Zr2ScB6 (R-3m)

This crystal was built from ZrB2 (P6/mmm) by replacing 33.3% of the Zr by Sc in an ordered pattern.

Method
The geometry is from PBEsol (VASP, 520 eV cutoff) under symmetry constraints. Values from the machine-learned potential PET-OMAD-S follow a separate relaxation.

Computing times, on virtual CPUs of a shared server
Method | k-points | One run
PBEsol (VASP) | 7×7×7 | 71 s on 1 CPU
TPSS (VASP) | 7×7×7 | 7.4 min on 1 CPU
PET-OMAD-S | n/a | under 1 s on 1 CPU
One run is the wall time to compute the 9-atom cell from scratch, at fixed geometry with those k-points, plus any analysis of its bands, orbitals and charges, which differs between methods.

The thermal expansion is from quasi-harmonic theory to first order, for the perfect crystal. Against 85 measured crystals, PBEsol's mean coefficient was typically 8% off in insulators and 12% in metals, mostly too low, and one time in ten a quarter off or more. The phonons were computed in supercells, with k-meshes of their own and a smearing of 0.3 eV. The learned potential's expansion is only a rough guide: typically 10% off PBEsol's, and at times a third or more. A metal's electrons add a small part, which the learned potential leaves out. The heat capacity is that of harmonic phonons and any free electrons at the static lattice, with the work of expansion. Against 97 measured crystals, PBEsol's heat capacity was typically 1.5% off, and one time in ten 5% or more.

Structure
The crystal is trigonal, R-3m (No. 166, hexagonal axes), with a = 5.451 Å, c = 10.501 Å. Its sites are B 18g (0, 0.3340, 1/2); Sc 3a (0, 0, 0); Zr 6c (0, 0, 0.3341).

Properties
Property | Method and value
Formation energy (eV/atom) | PBEsol gives −1.027, PET-OMAD-S gives −1.041
Volume per atom (Å³) | PBEsol gives 10.01, PET-OMAD-S gives 9.99
Mean linear thermal expansion coefficient at 300 K (10⁻⁶/K) | PBEsol gives 4.87, PET-OMAD-S gives 5.45
Heat capacity at constant pressure at 300 K (J/(K·mol of atoms)) | PBEsol gives 16.1, PET-OMAD-S gives 16.5

It has no band gap in PBEsol, and the states at the Fermi level are mainly Zr d, B p and Sc d.

Stability
At 0 K, PBEsol finds no imaginary vibration at the zone centre. Its PBEsol energy of mixing from ZrB2 and ScB2 in the P6/mmm structure is −10 meV/atom.